Relaxed structures: BiNbO4

One point defect at a time was put into BiNbO4: O vacancy; Nb vacancy; Nb-on-Bi antisite. The perfect cell has 24 atoms. Its lattice was held, and the atoms relaxed.

BiNbO4 (I41/a), relaxed in r2SCAN:
{"group": "I4_1/a", "origin": 2, "cell": {"a": 5.322, "c": 11.344}, "sites": [["Bi", "4a", 0, 0.25, 0.125], ["Nb", "4b", 0, 0.25, 0.625], ["O", "16f", 0.1703, 0.0057, 0.7128]]}

BiNbO4 (I41/a), relaxed in r2SCAN+D3(BJ):
{"group": "I4_1/a", "origin": 2, "cell": {"a": 5.307, "c": 11.278}, "sites": [["Bi", "4b", 0, 0.25, 0.625], ["Nb", "4a", 0, 0.25, 0.125], ["O", "16f", 0.1721, 0.0064, 0.2135]]}

A neutral O vacancy in BiNbO4 (I41/a), 24-atom cell, relaxed in r2SCAN:
23
Lattice="2.661 2.661 -5.6719 2.661 2.661 5.6719 5.322 -5.322 0" pbc="T T T"
O 3.971 1.787 -3.859
O 6.698 -1.919 -3.617
Bi 7.938 -0.121 -2.9
Nb 5.297 2.634 -2.872
Bi 2.318 0.248 -2.685
Nb 5.262 -2.684 -2.643
O 4.354 3.894 -1.866
O 6.212 1.336 -1.846
O 4.396 -1.336 -1.708
O 6.991 -1.464 -0.965
O 3.488 1.335 -0.966
Nb 2.814 -2.598 -0.153
Bi 5.395 0.099 -0.015
Bi 5.333 5.209 0.021
Nb 2.633 2.633 0.073
O 6.975 1.685 0.776
O 4.039 3.56 0.879
O 6.544 -3.534 0.986
O 3.963 -1.754 1.062
O 6.822 -0.91 1.85
O 3.793 1.012 1.763
O 6.569 -1.16 4.537
O 4.36 1.325 4.633

A neutral O vacancy in BiNbO4 (I41/a), 24-atom cell, relaxed in PBEsol:
23
Lattice="2.6531 2.6531 -5.6305 2.6531 2.6531 5.6305 5.3062 -5.3062 0" pbc="T T T"
O 3.984 1.769 -3.822
O 6.662 -1.904 -3.617
Bi 7.926 -0.093 -2.863
Nb 5.296 2.635 -2.836
Bi 2.341 0.24 -2.681
Nb 5.256 -2.664 -2.618
O 6.238 1.349 -1.824
O 4.329 3.882 -1.83
O 4.352 -1.332 -1.706
O 6.934 -1.496 -0.999
O 3.525 1.316 -0.973
Nb 2.78 -2.594 -0.143
Bi 5.363 0.079 0.015
Nb 2.634 2.615 0.042
Bi 5.32 5.227 0.007
O 6.921 1.698 0.81
O 3.997 3.561 0.884
O 6.552 -3.538 0.984
O 3.955 -1.739 1.044
O 3.808 1.004 1.743
O 6.783 -0.908 1.849
O 6.528 -1.17 4.51
O 4.336 1.312 4.577

A neutral O vacancy in BiNbO4 (I41/a), 24-atom cell, relaxed in r2SCAN+D3(BJ):
23
Lattice="2.6534 2.6534 -5.6391 2.6534 2.6534 5.6391 5.3068 -5.3068 0" pbc="T T T"
O 3.972 1.769 -3.839
O 6.679 -1.902 -3.623
Bi 7.93 -0.099 -2.878
Nb 5.289 2.628 -2.851
Bi 2.327 0.241 -2.682
Nb 5.261 -2.666 -2.635
O 4.334 3.883 -1.85
O 6.216 1.345 -1.82
O 4.379 -1.326 -1.709
O 6.957 -1.478 -0.982
O 3.5 1.326 -0.968
Nb 2.779 -2.598 -0.129
Bi 5.367 0.087 -0.009
Bi 5.315 5.213 0.011
Nb 2.631 2.625 0.063
O 6.929 1.68 0.816
O 4.026 3.558 0.876
O 6.534 -3.533 0.979
O 3.946 -1.737 1.059
O 3.789 1.015 1.749
O 6.808 -0.929 1.842
O 6.526 -1.159 4.522
O 4.342 1.309 4.597

A neutral Nb vacancy in BiNbO4 (I41/a), 24-atom cell, spin-polarized, relaxed in r2SCAN:
23
Lattice="2.661 2.661 -5.6719 2.661 2.661 5.6719 5.322 -5.322 0" pbc="T T T"
Nb 5.36 -0.006 -5.624
O 3.622 1.054 -4.299
O 6.952 -1.765 -3.552
Nb 5.322 -2.661 -2.835
Bi 2.661 0 -2.752
O 4.433 -1.053 -2.127
O 9.171 -1.035 -1.539
O 6.795 1.035 -1.539
O 3.433 1.311 -1.07
O 6.578 -1.862 -0.962
Nb 7.945 -2.655 0.048
Bi 5.426 0.103 -0.017
Bi 5.218 5.219 -0.017
O 8.721 -1.183 1.004
O 7.245 1.183 1.004
O 6.704 -3.504 1.166
O 3.94 -1.818 1.166
O 4.361 1.608 1.373
O 6.353 -0.896 2.12
Bi 5.322 -2.661 2.763
O 8.873 -1.608 3.545
O 4.55 1.35 4.601
O 6.727 -0.799 4.71

A neutral Nb vacancy in BiNbO4 (I41/a), 24-atom cell, spin-polarized, relaxed in PBEsol (doubtful):
23
Lattice="2.6531 2.6531 -5.6305 2.6531 2.6531 5.6305 5.3062 -5.3062 0" pbc="T T T"
O 3.642 1.029 -4.321
O 6.961 -1.778 -3.524
Nb 5.306 -2.653 -2.795
Bi 2.653 0 -2.759
O 4.435 -1.02 -2.089
O 9.121 -1.06 -1.466
O 6.798 1.06 -1.466
O 3.439 1.313 -1.075
O 6.544 -1.879 -0.995
Nb 7.953 -2.615 0.029
Bi 5.36 0.069 -0.023
Nb 7.966 2.615 0.029
Bi 5.252 5.237 -0.023
O 6.704 -3.478 1.142
O 3.908 -1.828 1.142
O 8.681 -1.169 1.052
O 7.237 1.169 1.052
O 4.318 1.624 1.309
O 6.305 -0.875 2.106
Bi 5.306 -2.653 2.759
O 8.83 -1.633 3.541
O 6.721 -0.775 4.635
O 4.521 1.34 4.555

A neutral Nb vacancy in BiNbO4 (I41/a), 24-atom cell, spin-polarized, relaxed in r2SCAN+D3(BJ):
23
Lattice="2.6534 2.6534 -5.6391 2.6534 2.6534 5.6391 5.3068 -5.3068 0" pbc="T T T"
Nb 5.334 -0.012 -5.594
O 3.624 1.047 -4.281
O 6.94 -1.759 -3.534
Nb 5.307 -2.653 -2.812
Bi 2.653 0 -2.74
O 4.419 -1.042 -2.104
O 9.147 -1.044 -1.524
O 6.774 1.044 -1.524
O 3.432 1.309 -1.074
O 6.555 -1.856 -0.963
Nb 7.933 -2.642 0.046
Bi 5.396 0.093 -0.021
Bi 5.218 5.214 -0.021
O 8.696 -1.174 1.012
O 7.225 1.174 1.012
O 6.689 -3.499 1.155
O 3.925 -1.808 1.155
O 4.337 1.606 1.358
O 6.327 -0.895 2.105
Bi 5.307 -2.653 2.752
O 8.849 -1.611 3.535
O 4.528 1.345 4.565
O 6.712 -0.798 4.676

A neutral Nb-on-Bi antisite in BiNbO4 (I41/a), 24-atom cell, spin-polarized, relaxed in r2SCAN:
24
Lattice="2.661 2.661 -5.6719 2.661 2.661 5.6719 5.322 -5.322 0" pbc="T T T"
O 6.725 -1.682 -3.783
O 4.08 1.753 -3.813
Nb 7.983 0 -2.812
Nb 5.322 2.661 -2.755
O 6.302 1.249 -1.919
O 4.342 4.073 -1.919
O 6.227 -3.886 -1.844
O 4.417 -1.436 -1.844
O 7.143 -1.251 -1.037
O 3.578 1.444 -1.001
Bi 5.275 -5.258 0.002
Nb 2.712 -2.699 0.002
Nb 7.932 -2.623 0.002
Bi 5.369 -0.064 0.002
O 6.583 -3.459 1.007
O 4.061 -1.863 1.007
O 6.757 1.68 1.04
O 3.887 3.642 1.04
O 6.58 -0.979 1.889
O 3.903 0.908 1.859
Nb 7.983 0 2.74
Bi 5.322 2.661 2.833
O 6.162 -1.41 4.635
O 4.405 1.217 4.671

A neutral Nb-on-Bi antisite in BiNbO4 (I41/a), 24-atom cell, spin-polarized, relaxed in PBEsol:
24
Lattice="2.6531 2.6531 -5.6305 2.6531 2.6531 5.6305 5.3062 -5.3062 0" pbc="T T T"
O 4.103 1.731 -3.828
O 6.779 -1.644 -3.676
Bi 2.653 0 -2.813
Nb 7.959 0 -2.81
Nb 5.306 2.653 -2.728
O 6.318 1.194 -1.976
O 4.295 4.112 -1.976
O 6.228 -3.848 -1.79
O 4.384 -1.458 -1.79
O 7.161 -1.199 -1.026
O 3.623 1.496 -1.028
Bi 5.26 -5.229 -0.002
Nb 2.713 -2.697 0
Nb 7.9 -2.609 0
Bi 5.352 -0.078 -0.002
O 6.511 -3.406 0.999
O 4.102 -1.9 0.999
O 6.803 1.617 1.075
O 3.81 3.689 1.075
O 3.857 0.922 1.802
O 6.487 -1.009 1.955
Nb 7.959 0 2.7
O 6.104 -1.454 4.605
O 4.336 1.157 4.602

A neutral Nb-on-Bi antisite in BiNbO4 (I41/a), 24-atom cell, spin-polarized, relaxed in r2SCAN+D3(BJ):
24
Lattice="2.6534 2.6534 -5.6391 2.6534 2.6534 5.6391 5.3068 -5.3068 0" pbc="T T T"
O 6.705 -1.671 -3.763
O 4.073 1.74 -3.804
Nb 7.96 0 -2.793
Nb 5.307 2.653 -2.739
O 6.288 1.244 -1.906
O 4.325 4.063 -1.906
O 6.221 -3.869 -1.82
O 4.393 -1.438 -1.82
O 7.121 -1.245 -1.038
O 3.583 1.447 -1.005
Bi 5.265 -5.247 0.002
Nb 2.706 -2.69 0.001
Nb 7.908 -2.617 0.001
Bi 5.348 -0.06 0.002
O 6.563 -3.454 1.009
O 4.051 -1.853 1.009
O 6.743 1.668 1.042
O 3.87 3.639 1.042
O 3.888 0.913 1.835
O 6.562 -0.982 1.876
Nb 7.96 0 2.726
Bi 5.307 2.653 2.814
O 6.146 -1.408 4.601
O 4.377 1.207 4.634
